Relaxed structures: ReAg2Cl6

One point defect at a time was put into ReAg2Cl6: Ag vacancy; Re vacancy; O interstitial. The perfect cell has 36 atoms. Its lattice was held, and the atoms relaxed.

A neutral O interstitial in ReAg2Cl6 (R-3), 36-atom cell, spin-polarized, not the ground state, relaxed in rVV10:
37
Lattice="6.5628 3.789 -5.6318 -6.5628 3.789 -5.6318 0 7.5781 5.6318" pbc="T T T"
Cl -2.652 7.541 -7.356
Cl 1.436 5.442 -7.18
Cl 1.144 9.759 -7.16
Ag -0.066 7.497 -6.633
Ag 0.334 11.402 -4.773
Cl -4.266 3.269 -4.336
Cl 5.802 5.724 -4.31
Cl -1.059 6.254 -4.298
Cl -4.747 7.798 -4.301
Cl 1.201 4.291 -4.212
Ag 3.294 5.56 -4.196
Cl 1.885 7.946 -4.166
Cl -1.132 9.401 -4.212
Cl 2.783 11.281 -4.098
Cl -1.038 13.402 -3.949
Cl -3.797 10.921 -3.723
Ag -3.426 5.619 -3.484
Re 6.459 7.536 -2.929
Re -0.054 7.835 -2.798
Re -3.13 13.08 -2.822
Ag 0.172 3.804 -1.885
Cl -2.422 3.685 -1.481
Cl 4.515 7.197 -1.535
Cl 1.528 1.575 -1.429
Cl -2.021 7.54 -1.441
Cl -5.994 9.292 -1.434
Cl 0.747 9.57 -1.385
Cl 1.036 6.281 -1.323
Cl 4.543 11.69 -1.285
Ag 3.311 9.433 -1.184
Cl -1.851 11.806 -1.228
Ag -3.392 9.664 -1.098
Ag 0.27 7.426 1.119
Cl -1.286 5.299 1.397
O 2.696 9.891 1.379
Cl -1.15 9.542 1.52
Re -3.137 9.369 2.836
